Relaxed structures: SiC

In SiC, one Si atom in 27 was replaced by P, Ga or In. All runs used one cell of 54 atoms, in which the atoms and the lattice relaxed.

P substituting for Si in SiC (F-43m), 1 in 27, spin-polarized, relaxed in PBEsol:
{"group": "F-43m", "cell": {"a": 13.048}, "sites": [["C", "4a", 0, 0, 0], ["C", "16e", 0.1667, 0.1667, 0.3333], ["C", "16e", 0.1693, 0.1693, 0.6693], ["C", "24f", 0, 0, 0.3336], ["C", "48h", 0.0002, 0.1667, 0.1667], ["P", "4d", 0.25, 0.25, 0.75], ["Si", "16e", 0.0832, 0.0832, 0.0832], ["Si", "16e", 0.0835, 0.0835, 0.4165], ["Si", "24g", 0.0836, 0.25, 0.25], ["Si", "48h", 0.0829, 0.0829, 0.7513]]}

Ga substituting for Si in SiC (F-43m), 1 in 27, spin-polarized, relaxed in PBEsol:
{"group": "F-43m", "cell": {"a": 13.101}, "sites": [["C", "4a", 0, 0, 0], ["C", "16e", 0.1622, 0.1622, 0.6622], ["C", "16e", 0.1667, 0.1667, 0.3333], ["C", "24f", 0, 0, 0.3333], ["C", "48h", 0.0001, 0.1667, 0.8333], ["Ga", "4d", 0.25, 0.25, 0.75], ["Si", "16e", 0.0833, 0.0833, 0.4167], ["Si", "16e", 0.0833, 0.0833, 0.0833], ["Si", "24g", 0.0832, 0.25, 0.25], ["Si", "48h", 0.0832, 0.0832, 0.7495]]}

In substituting for Si in SiC (F-43m), 1 in 27, spin-polarized, relaxed in PBEsol:
{"group": "F-43m", "cell": {"a": 13.148}, "sites": [["C", "4a", 0, 0, 0], ["C", "16e", 0.157, 0.157, 0.657], ["C", "16e", 0.1667, 0.1667, 0.3333], ["C", "24f", 0, 0, 0.3334], ["C", "48h", 0.0001, 0.1667, 0.8333], ["In", "4d", 0.25, 0.25, 0.75], ["Si", "16e", 0.0833, 0.0833, 0.4167], ["Si", "16e", 0.0833, 0.0833, 0.0833], ["Si", "24g", 0.0832, 0.25, 0.25], ["Si", "48h", 0.0821, 0.0821, 0.7495]]}
